Relaxed structures: PtAl

In PtAl, one Al atom in 16 was replaced by Zn, Ga or Sn. All runs used one cell of 32 atoms, in which the atoms and the lattice relaxed.

Zn substituting for Al in PtAl (P213), 1 in 16, relaxed in PBE:
{"group": "R3", "cell": {"a": 13.9, "c": 8.53}, "sites": [["Al", "9b", 0.0207, 0.8851, 0.3853], ["Al", "9b", 0.0215, 0.3858, 0.3856], ["Al", "9b", 0.0318, 0.8148, 0.7199], ["Al", "9b", 0.1661, 0.8325, 0.1779], ["Al", "9b", 0.1882, 0.7181, 0.7179], ["Pt", "3a", 0, 0, 0.1548], ["Pt", "9b", 0.0508, 0.6983, 0.9484], ["Pt", "9b", 0.0519, 0.2022, 0.9518], ["Pt", "9b", 0.1367, 0.0201, 0.6115], ["Pt", "9b", 0.1476, 0.4495, 0.9479], ["Pt", "9b", 0.1667, 0.8327, 0.4882], ["Zn", "3a", 0, 0, 0.8423]]}

Ga substituting for Al in PtAl (P213), 1 in 16, relaxed in PBE:
{"group": "R3", "cell": {"a": 13.911, "c": 8.522}, "sites": [["Al", "9b", 0.0207, 0.8853, 0.8849], ["Al", "9b", 0.0208, 0.3855, 0.8854], ["Al", "9b", 0.0318, 0.8128, 0.2184], ["Al", "9b", 0.1665, 0.8331, 0.6777], ["Al", "9b", 0.1873, 0.7187, 0.2193], ["Ga", "3a", 0, 0, 0.343], ["Pt", "3a", 0, 0, 0.6549], ["Pt", "9b", 0.0515, 0.6986, 0.4489], ["Pt", "9b", 0.0519, 0.2004, 0.4497], ["Pt", "9b", 0.1358, 0.0198, 0.1133], ["Pt", "9b", 0.147, 0.4488, 0.4486], ["Pt", "9b", 0.1669, 0.8328, 0.9879]]}

Sn substituting for Al in PtAl (P213), 1 in 16, relaxed in PBE:
{"group": "R3", "cell": {"a": 13.96, "c": 8.598}, "sites": [["Al", "9b", 0.0007, 0.5015, 0.3452], ["Al", "9b", 0.0207, 0.385, 0.8855], ["Al", "9b", 0.0211, 0.8839, 0.8847], ["Al", "9b", 0.0326, 0.8111, 0.2158], ["Al", "9b", 0.1868, 0.7202, 0.2228], ["Pt", "3a", 0, 0, 0.664], ["Pt", "9b", 0.0519, 0.6992, 0.4491], ["Pt", "9b", 0.0542, 0.2044, 0.4507], ["Pt", "9b", 0.1392, 0.0211, 0.1067], ["Pt", "9b", 0.1463, 0.4489, 0.4479], ["Pt", "9b", 0.1676, 0.832, 0.9891], ["Sn", "3a", 0, 0, 0.3431]]}
